Relaxed structures: BiSb3Se3Te3

Hydrostatic pressure was applied to BiSb3Se3Te3. The atoms and the lattice relaxed at each pressure.

BiSb3Se3Te3 (R3m), relaxed in LDA (CP2K):
{"group": "R3m", "cell": {"a": 4.162, "c": 57.696}, "sites": [["Bi", "3a", 0, 0, 0.8049], ["Sb", "3a", 0, 0, 0.2012], ["Sb", "3a", 0, 0, 0.3005], ["Sb", "3a", 0, 0, 0.6949], ["Se", "3a", 0, 0, 0.5043], ["Se", "3a", 0, 0, 0.8936], ["Se", "3a", 0, 0, 0.9981], ["Te", "3a", 0, 0, 0.1068], ["Te", "3a", 0, 0, 0.3918], ["Te", "3a", 0, 0, 0.6038]]}

BiSb3Se3Te3 (R3m), at 1.5 GPa, relaxed in r2SCAN+D3(BJ) (VASP):
{"group": "R3m", "cell": {"a": 4.146, "c": 58.631}, "sites": [["Bi", "3a", 0, 0, 0.1951], ["Sb", "3a", 0, 0, 0.305], ["Sb", "3a", 0, 0, 0.6989], ["Sb", "3a", 0, 0, 0.7992], ["Se", "3a", 0, 0, 0.0017], ["Se", "3a", 0, 0, 0.1075], ["Se", "3a", 0, 0, 0.496], ["Te", "3a", 0, 0, 0.3951], ["Te", "3a", 0, 0, 0.6086], ["Te", "3a", 0, 0, 0.8929]]}

BiSb3Se3Te3 (R3m), at 1.5 GPa, relaxed in rev-vdW-DF2 (VASP):
{"group": "R3m", "cell": {"a": 4.176, "c": 57.971}, "sites": [["Bi", "3a", 0, 0, 0.8044], ["Sb", "3a", 0, 0, 0.2013], ["Sb", "3a", 0, 0, 0.3005], ["Sb", "3a", 0, 0, 0.6954], ["Se", "3a", 0, 0, 0.5041], ["Se", "3a", 0, 0, 0.8938], ["Se", "3a", 0, 0, 0.9983], ["Te", "3a", 0, 0, 0.106], ["Te", "3a", 0, 0, 0.3926], ["Te", "3a", 0, 0, 0.6036]]}

BiSb3Se3Te3 (R3m), at 1.5 GPa, relaxed in LDA (CP2K):
{"group": "R3m", "cell": {"a": 4.131, "c": 56.809}, "sites": [["Bi", "3a", 0, 0, 0.1954], ["Sb", "3a", 0, 0, 0.3048], ["Sb", "3a", 0, 0, 0.6997], ["Sb", "3a", 0, 0, 0.7986], ["Se", "3a", 0, 0, 0.0019], ["Se", "3a", 0, 0, 0.1057], ["Se", "3a", 0, 0, 0.4957], ["Te", "3a", 0, 0, 0.3969], ["Te", "3a", 0, 0, 0.6073], ["Te", "3a", 0, 0, 0.8941]]}

BiSb3Se3Te3 (R3m), at 3 GPa, relaxed in r2SCAN+D3(BJ) (VASP):
{"group": "R3m", "cell": {"a": 4.116, "c": 57.697}, "sites": [["Bi", "3a", 0, 0, 0.1954], ["Sb", "3a", 0, 0, 0.3048], ["Sb", "3a", 0, 0, 0.6992], ["Sb", "3a", 0, 0, 0.7989], ["Se", "3a", 0, 0, 0.0017], ["Se", "3a", 0, 0, 0.1067], ["Se", "3a", 0, 0, 0.4959], ["Te", "3a", 0, 0, 0.3959], ["Te", "3a", 0, 0, 0.6079], ["Te", "3a", 0, 0, 0.8937]]}

BiSb3Se3Te3 (R3m), at 3 GPa, relaxed in rev-vdW-DF2 (VASP):
{"group": "R3m", "cell": {"a": 4.142, "c": 57.248}, "sites": [["Bi", "3a", 0, 0, 0.1958], ["Sb", "3a", 0, 0, 0.3044], ["Sb", "3a", 0, 0, 0.6997], ["Sb", "3a", 0, 0, 0.7985], ["Se", "3a", 0, 0, 0.0017], ["Se", "3a", 0, 0, 0.1056], ["Se", "3a", 0, 0, 0.4959], ["Te", "3a", 0, 0, 0.397], ["Te", "3a", 0, 0, 0.6068], ["Te", "3a", 0, 0, 0.8947]]}

BiSb3Se3Te3 (R3m), at 3 GPa, relaxed in LDA (CP2K):
{"group": "R3m", "cell": {"a": 4.101, "c": 56.196}, "sites": [["Bi", "3a", 0, 0, 0.8044], ["Sb", "3a", 0, 0, 0.2016], ["Sb", "3a", 0, 0, 0.3001], ["Sb", "3a", 0, 0, 0.6954], ["Se", "3a", 0, 0, 0.5044], ["Se", "3a", 0, 0, 0.8948], ["Se", "3a", 0, 0, 0.9982], ["Te", "3a", 0, 0, 0.1054], ["Te", "3a", 0, 0, 0.3932], ["Te", "3a", 0, 0, 0.6027]]}

BiSb3Se3Te3 (R3m), at 4.5 GPa, relaxed in r2SCAN+D3(BJ) (VASP):
{"group": "R3m", "cell": {"a": 4.088, "c": 57.023}, "sites": [["Bi", "3a", 0, 0, 0.8044], ["Sb", "3a", 0, 0, 0.2013], ["Sb", "3a", 0, 0, 0.3006], ["Sb", "3a", 0, 0, 0.6954], ["Se", "3a", 0, 0, 0.5042], ["Se", "3a", 0, 0, 0.8939], ["Se", "3a", 0, 0, 0.9983], ["Te", "3a", 0, 0, 0.1057], ["Te", "3a", 0, 0, 0.3927], ["Te", "3a", 0, 0, 0.6036]]}

BiSb3Se3Te3 (R3m), at 4.5 GPa, relaxed in rev-vdW-DF2 (VASP):
{"group": "R3m", "cell": {"a": 4.111, "c": 56.725}, "sites": [["Bi", "3a", 0, 0, 0.8041], ["Sb", "3a", 0, 0, 0.2016], ["Sb", "3a", 0, 0, 0.3002], ["Sb", "3a", 0, 0, 0.6957], ["Se", "3a", 0, 0, 0.5042], ["Se", "3a", 0, 0, 0.8949], ["Se", "3a", 0, 0, 0.9983], ["Te", "3a", 0, 0, 0.1048], ["Te", "3a", 0, 0, 0.3936], ["Te", "3a", 0, 0, 0.6026]]}

BiSb3Se3Te3 (R3m), at 4.5 GPa, relaxed in LDA (CP2K):
{"group": "R3m", "cell": {"a": 4.073, "c": 55.734}, "sites": [["Bi", "3a", 0, 0, 0.1957], ["Sb", "3a", 0, 0, 0.3045], ["Sb", "3a", 0, 0, 0.7], ["Sb", "3a", 0, 0, 0.7983], ["Se", "3a", 0, 0, 0.0018], ["Se", "3a", 0, 0, 0.1049], ["Se", "3a", 0, 0, 0.4956], ["Te", "3a", 0, 0, 0.3977], ["Te", "3a", 0, 0, 0.6064], ["Te", "3a", 0, 0, 0.8951]]}

BiSb3Se3Te3 (R3m), at 6 GPa, relaxed in r2SCAN+D3(BJ) (VASP):
{"group": "R3m", "cell": {"a": 4.062, "c": 56.498}, "sites": [["Bi", "3a", 0, 0, 0.1958], ["Sb", "3a", 0, 0, 0.3045], ["Sb", "3a", 0, 0, 0.6995], ["Sb", "3a", 0, 0, 0.7985], ["Se", "3a", 0, 0, 0.0017], ["Se", "3a", 0, 0, 0.1057], ["Se", "3a", 0, 0, 0.4957], ["Te", "3a", 0, 0, 0.3969], ["Te", "3a", 0, 0, 0.6069], ["Te", "3a", 0, 0, 0.8948]]}

BiSb3Se3Te3 (R3m), at 6 GPa, relaxed in rev-vdW-DF2 (VASP):
{"group": "R3m", "cell": {"a": 4.081, "c": 56.319}, "sites": [["Bi", "3a", 0, 0, 0.196], ["Sb", "3a", 0, 0, 0.3043], ["Sb", "3a", 0, 0, 0.6999], ["Sb", "3a", 0, 0, 0.7983], ["Se", "3a", 0, 0, 0.0017], ["Se", "3a", 0, 0, 0.1048], ["Se", "3a", 0, 0, 0.4957], ["Te", "3a", 0, 0, 0.3978], ["Te", "3a", 0, 0, 0.6061], ["Te", "3a", 0, 0, 0.8955]]}

BiSb3Se3Te3 (R3m), at 6 GPa, relaxed in LDA (CP2K):
{"group": "R3m", "cell": {"a": 4.046, "c": 55.37}, "sites": [["Bi", "3a", 0, 0, 0.8042], ["Sb", "3a", 0, 0, 0.2017], ["Sb", "3a", 0, 0, 0.3], ["Sb", "3a", 0, 0, 0.6956], ["Se", "3a", 0, 0, 0.5044], ["Se", "3a", 0, 0, 0.8954], ["Se", "3a", 0, 0, 0.9982], ["Te", "3a", 0, 0, 0.1046], ["Te", "3a", 0, 0, 0.3939], ["Te", "3a", 0, 0, 0.602]]}
